Relaxed structures: Ga5N2P2As

In Ga5N2P2As, one N atom in 6 (site 1 of 2) was replaced by C, O or Si. All runs used one cell of 30 atoms, in which the atoms and the lattice relaxed.

Ga5N2P2As (Cm), relaxed in r2SCAN:
{"group": "Cm", "cell": {"a": 6.28, "b": 3.626, "c": 15.087, "beta": 97.97}, "sites": [["As", "2a", 0.0537, 0.5, 0.6617], ["Ga", "2a", 0.1086, 0.5, 0.8254], ["Ga", "2a", 0.1972, 0, 0.5922], ["Ga", "2a", 0.292, 0.5, 0.3756], ["Ga", "2a", 0.403, 0, 0.2089], ["Ga", "2a", 0.4972, 0.5, 0.9915], ["N", "2a", 0.2484, 0.5, 0.2452], ["N", "2a", 0.4535, 0.5, 0.8604], ["P", "2a", 0.1458, 0, 0.4371], ["P", "2a", 0.3507, 0, 0.0519]]}

Ga5N2P2As (Cm), relaxed in LDA:
{"group": "Cm", "cell": {"a": 6.197, "b": 3.577, "c": 14.977, "beta": 97.93}, "sites": [["As", "2a", 0.0542, 0.5, 0.6627], ["Ga", "2a", 0.1089, 0.5, 0.8266], ["Ga", "2a", 0.1971, 0, 0.5914], ["Ga", "2a", 0.2916, 0.5, 0.3747], ["Ga", "2a", 0.4029, 0, 0.2089], ["Ga", "2a", 0.4971, 0.5, 0.9913], ["N", "2a", 0.2482, 0.5, 0.2447], ["N", "2a", 0.4535, 0.5, 0.8603], ["P", "2a", 0.1457, 0, 0.437], ["P", "2a", 0.3508, 0, 0.0523]]}

C substituting for N (site 1 of 2) in Ga5N2P2As (Cm), 1 in 6, relaxed in r2SCAN:
30
Lattice="-5.3962 3.1156 -0.0001 0.0001 -6.231 -0.0001 1.799 1.0386 15.1358" pbc="T T T"
P 0 -4.149 0.821
P -1.803 -1.041 0.821
P -3.593 2.074 0.821
Ga -0.001 -4.147 3.155
Ga -1.804 -1.042 3.156
Ga -3.591 2.073 3.155
N -3.601 -2.079 3.713
N 0 -2.073 3.721
N -1.795 1.036 3.721
Ga -3.6 -2.078 5.654
Ga 0 -2.074 5.664
Ga -1.796 1.037 5.664
P -1.802 -3.113 6.601
P -3.597 -0.004 6.601
P 0.004 0.002 6.608
Ga -1.81 -3.109 8.913
Ga -3.597 -0.013 8.913
Ga 0.012 0.007 8.918
As -0.017 -4.143 10.028
As -1.783 -1.029 10.028
As -3.596 2.057 10.028
Ga 0.032 -4.172 12.544
Ga -1.83 -1.056 12.544
Ga -3.597 2.113 12.544
C -3.597 -2.077 13.028
N 0 -2.077 13.028
N -1.798 1.039 13.028
Ga -3.597 -2.077 15.006
Ga 0 -2.077 14.981
Ga -1.798 1.039 14.981

C substituting for N (site 1 of 2) in Ga5N2P2As (Cm), 1 in 6, relaxed in LDA:
30
Lattice="-5.3246 3.0742 0 0.0001 -6.1483 0 1.775 1.0248 15.0138" pbc="T T T"
P 0 -4.094 0.818
P -1.778 -1.027 0.818
P -3.546 2.047 0.818
Ga -0.001 -4.092 3.132
Ga -1.78 -1.028 3.132
Ga -3.544 2.045 3.132
N -3.554 -2.052 3.676
N 0 -2.044 3.685
N -1.77 1.022 3.685
Ga -3.553 -2.051 5.599
Ga 0 -2.046 5.612
Ga -1.772 1.023 5.612
P -1.779 -3.072 6.55
P -3.55 -0.005 6.55
P 0.004 0.002 6.559
Ga -1.789 -3.066 8.837
Ga -3.549 -0.016 8.837
Ga 0.015 0.009 8.844
As -0.019 -4.085 9.961
As -1.757 -1.014 9.961
As -3.548 2.026 9.961
Ga 0.028 -4.114 12.448
Ga -1.802 -1.041 12.447
Ga -3.549 2.081 12.448
C -3.549 -2.049 12.919
N 0 -2.049 12.918
N -1.775 1.025 12.918
Ga -3.549 -2.049 14.879
Ga 0 -2.049 14.855
Ga -1.774 1.024 14.855

O substituting for N (site 1 of 2) in Ga5N2P2As (Cm), 1 in 6, relaxed in r2SCAN:
30
Lattice="-5.5225 3.1236 0.0142 -0.0561 -6.3445 0.0142 1.802 1.0404 14.8073" pbc="T T T"
P -0.075 -4.263 0.731
P -3.742 2.089 0.731
P -1.93 -1.099 0.841
Ga -0.067 -4.242 3.122
Ga -3.72 2.085 3.122
Ga -1.908 -1.087 3.173
N -0.071 -2.142 3.641
N -1.904 1.032 3.641
N -3.773 -2.163 3.669
Ga -3.757 -2.154 5.617
Ga -0.05 -2.133 5.59
Ga -1.885 1.045 5.59
P -1.897 -3.182 6.505
P -3.717 -0.03 6.505
P -0.027 0 6.457
Ga -1.873 -3.2 8.833
Ga -3.721 0 8.833
Ga -0.021 0.003 8.776
As -0.018 -4.23 9.811
As -1.863 -1.06 9.798
As -3.686 2.122 9.811
Ga -0.199 -4.214 12.237
Ga -1.417 -0.803 12.154
Ga -3.762 1.957 12.237
N 0.011 -2.122 12.76
O 1.305 0.768 12.823
N -1.845 1.093 12.76
Ga -0.12 -2.151 14.73
Ga -1.936 0.994 14.73
Ga 1.674 0.981 14.7

O substituting for N (site 1 of 2) in Ga5N2P2As (Cm), 1 in 6, relaxed in LDA:
30
Lattice="-5.4494 3.0792 0.0102 -0.058 -6.2589 0.0102 1.7943 1.0359 14.6814" pbc="T T T"
P -0.066 -4.202 0.731
P -3.685 2.066 0.731
P -1.894 -1.079 0.828
Ga -0.066 -4.185 3.092
Ga -1.878 -1.069 3.138
Ga -3.67 2.058 3.092
N -3.718 -2.132 3.626
N -0.063 -2.107 3.6
N -1.869 1.022 3.6
Ga -0.043 -2.1 5.531
Ga -1.853 1.035 5.531
Ga -3.702 -2.122 5.556
P -1.865 -3.134 6.445
P -3.66 -0.026 6.445
P -0.019 0.004 6.402
Ga -1.846 -3.154 8.746
Ga -3.667 0 8.746
Ga -0.025 0.001 8.697
As -0.012 -4.172 9.73
As -1.837 -1.046 9.732
As -3.632 2.098 9.73
Ga -0.187 -4.145 12.134
Ga -1.431 -0.811 12.082
Ga -3.696 1.933 12.134
N 0.03 -2.099 12.649
N -1.815 1.098 12.649
O 1.309 0.77 12.701
Ga -0.097 -2.113 14.599
Ga -1.891 0.995 14.599
Ga 1.682 0.986 14.561

Si substituting for N (site 1 of 2) in Ga5N2P2As (Cm), 1 in 6, relaxed in r2SCAN:
30
Lattice="-5.4809 3.1648 -0.0001 0.0004 -6.3291 -0.0001 1.8272 1.0549 15.2342" pbc="T T T"
Ga 0.002 0.001 0.146
P -0.001 -4.17 0.868
P -1.867 -1.078 0.868
P -3.612 2.085 0.868
Ga -0.002 -4.191 3.209
Ga -1.849 -1.067 3.209
Ga -3.631 2.094 3.209
N -3.67 -2.119 3.742
N 0 -2.092 3.769
N -1.812 1.046 3.769
Ga -3.663 -2.115 5.677
Ga 0 -2.099 5.714
Ga -1.818 1.05 5.714
P -1.841 -3.157 6.611
P -3.654 -0.016 6.611
P 0.013 0.008 6.637
Ga -1.856 -3.147 8.93
Ga -3.653 -0.034 8.93
Ga 0.031 0.018 8.951
As -0.05 -4.185 10.029
As -1.781 -1.028 10.03
As -3.649 2.049 10.029
Ga -0.212 -4.095 12.564
Ga -1.615 -0.932 12.565
Ga -3.652 1.864 12.564
Si -3.654 -2.11 13.062
N 0 -2.109 13.113
N -1.826 1.055 13.113
Ga 0.001 -2.109 15.102
Ga -1.826 1.055 15.102

Si substituting for N (site 1 of 2) in Ga5N2P2As (Cm), 1 in 6, relaxed in LDA:
30
Lattice="-5.4113 3.1248 0 0.0005 -6.2487 0 1.8037 1.0413 15.0963" pbc="T T T"
Ga 0.002 0.001 0.135
P -0.001 -4.114 0.862
P -1.845 -1.065 0.862
P -3.564 2.056 0.862
Ga -0.003 -4.143 3.184
Ga -1.82 -1.051 3.184
Ga -3.59 2.069 3.184
N -3.628 -2.095 3.697
N 0 -2.061 3.729
N -1.785 1.03 3.729
Ga -3.62 -2.09 5.615
Ga 0 -2.07 5.658
Ga -1.793 1.035 5.658
P -1.82 -3.115 6.551
P -3.608 -0.019 6.551
P 0.015 0.009 6.586
Ga -1.837 -3.103 8.846
Ga -3.606 -0.039 8.846
Ga 0.037 0.021 8.875
As -0.053 -4.126 9.955
As -1.755 -1.013 9.955
As -3.6 2.017 9.955
Ga -0.22 -4.037 12.453
Ga -1.585 -0.915 12.454
Ga -3.606 1.829 12.453
Si -3.608 -2.083 12.929
N 0 -2.082 12.992
N -1.803 1.041 12.992
Ga 0 -2.082 14.958
Ga -1.803 1.041 14.958
